Relaxed structures: VNbCN

In VNbCN, every Nb atom was replaced by Ti, Zr or Hf. Each began in the structure of VNbCN, and the atoms and the lattice relaxed within its symmetry.

VNbCN (I41md), relaxed in PBEsol (our DFT code):
{"group": "I4_1md", "cell": {"a": 4.279, "c": 8.571}, "sites": [["C", "4a", 0, 0, 0.7574], ["N", "4a", 0, 0, 0.2468], ["Nb", "4a", 0, 0, 0.505], ["V", "4a", 0, 0, 0.9908]]}

VNbCN (I41md), relaxed in mBEEF (VASP):
{"group": "I4_1md", "cell": {"a": 4.291, "c": 8.608}, "sites": [["C", "4a", 0, 0, 0.7561], ["N", "4a", 0, 0, 0.2474], ["Nb", "4a", 0, 0, 0.5068], ["V", "4a", 0, 0, 0.9896]]}

VTiCN (I41md), relaxed in PBEsol (our DFT code):
{"group": "I4_1md", "cell": {"a": 4.166, "c": 8.366}, "sites": [["C", "4a", 0, 0, 0.752], ["N", "4a", 0, 0, 0.2504], ["Ti", "4a", 0, 0, 0.5034], ["V", "4a", 0, 0, 0.9942]]}

VTiCN (I41md), relaxed in mBEEF (VASP):
{"group": "I4_1md", "cell": {"a": 4.187, "c": 8.429}, "sites": [["C", "4a", 0, 0, 0.7514], ["N", "4a", 0, 0, 0.2514], ["Ti", "4a", 0, 0, 0.5053], ["V", "4a", 0, 0, 0.9919]]}

VZrCN (I41md), relaxed in PBEsol (our DFT code):
{"group": "I4_1md", "cell": {"a": 4.399, "c": 8.716}, "sites": [["C", "4a", 0, 0, 0.7601], ["N", "4a", 0, 0, 0.2445], ["V", "4a", 0, 0, 0.9937], ["Zr", "4a", 0, 0, 0.5016]]}

VZrCN (I41md), relaxed in mBEEF (VASP):
{"group": "I4_1md", "cell": {"a": 4.42, "c": 8.78}, "sites": [["C", "4a", 0, 0, 0.7586], ["N", "4a", 0, 0, 0.2462], ["V", "4a", 0, 0, 0.9914], ["Zr", "4a", 0, 0, 0.5038]]}

VHfCN (I41md), relaxed in PBEsol (our DFT code):
{"group": "I4_1md", "cell": {"a": 4.365, "c": 8.693}, "sites": [["C", "4a", 0, 0, 0.7575], ["Hf", "4a", 0, 0, 0.5027], ["N", "4a", 0, 0, 0.2476], ["V", "4a", 0, 0, 0.9922]]}

VHfCN (I41md), relaxed in mBEEF (VASP):
{"group": "I4_1md", "cell": {"a": 4.369, "c": 8.727}, "sites": [["C", "4a", 0, 0, 0.7557], ["Hf", "4a", 0, 0, 0.504], ["N", "4a", 0, 0, 0.2494], ["V", "4a", 0, 0, 0.9909]]}

VZrCN (I41md), held on the lattice of VNbCN, relaxed in r2SCAN (our DFT code):
{"group": "I4_1md", "cell": {"a": 4.306, "c": 8.657}, "sites": [["C", "4a", 0, 0, 0.76], ["N", "4a", 0, 0, 0.2446], ["V", "4a", 0, 0, 0.9929], ["Zr", "4a", 0, 0, 0.5025]]}

VZrCN (I41md), held on the lattice of VNbCN, relaxed in PBEsol (our DFT code):
{"group": "I4_1md", "cell": {"a": 4.279, "c": 8.571}, "sites": [["C", "4a", 0, 0, 0.7605], ["N", "4a", 0, 0, 0.243], ["V", "4a", 0, 0, 0.996], ["Zr", "4a", 0, 0, 0.5005]]}

VZrCN (I41md), held on the lattice of VNbCN, relaxed in mBEEF (VASP):
{"group": "I4_1md", "cell": {"a": 4.292, "c": 8.609}, "sites": [["C", "4a", 0, 0, 0.7593], ["N", "4a", 0, 0, 0.2446], ["V", "4a", 0, 0, 0.9928], ["Zr", "4a", 0, 0, 0.5033]]}
